Relaxed structures: GaInP2

Superlattices of GaInP2 and BInP2 were built with (001) interfaces. Each has n planes of Ga and then n of B, and n was varied. Each stands free: its atoms and lattice relaxed, so the two kinds of layer share one in-plane lattice. The two pure crystals are given unstrained, in the same structure.

GaBIn2P4 (P-4m2), 1 + 1 superlattice, relaxed in PBE (VASP):
{"group": "P-4m2", "cell": {"a": 3.818, "c": 11.415}, "sites": [["B", "1a", 0, 0, 0], ["Ga", "1d", 0, 0, 0.5], ["In", "2f", 0.5, 0.5, 0.2351], ["P", "2g", 0, 0.5, 0.0897], ["P", "2g", 0, 0.5, 0.6213]]}

GaBIn2P4 (P-4m2), 2 + 2 superlattice, relaxed in PBE (VASP):
{"group": "P-4m2", "cell": {"a": 3.818, "c": 22.826}, "sites": [["B", "2e", 0, 0, 0.1174], ["Ga", "2e", 0, 0, 0.3674], ["In", "1b", 0.5, 0.5, 0], ["In", "1c", 0.5, 0.5, 0.5], ["In", "2f", 0.5, 0.5, 0.2349], ["P", "2g", 0, 0.5, 0.1622], ["P", "2g", 0, 0.5, 0.4281], ["P", "2g", 0, 0.5, 0.6933], ["P", "2g", 0, 0.5, 0.9274]]}

GaBIn2P4 (P-4m2), 3 + 3 superlattice, relaxed in PBE (VASP):
{"group": "P-4m2", "cell": {"a": 3.82, "c": 34.212}, "sites": [["B", "1a", 0, 0, 0], ["B", "2e", 0, 0, 0.1565], ["Ga", "1d", 0, 0, 0.5], ["Ga", "2e", 0, 0, 0.3232], ["In", "2f", 0.5, 0.5, 0.0782], ["In", "2f", 0.5, 0.5, 0.2348], ["In", "2f", 0.5, 0.5, 0.4116], ["P", "2g", 0, 0.5, 0.0299], ["P", "2g", 0, 0.5, 0.1864], ["P", "2g", 0, 0.5, 0.3636], ["P", "2g", 0, 0.5, 0.5405], ["P", "2g", 0, 0.5, 0.7173], ["P", "2g", 0, 0.5, 0.8734]]}
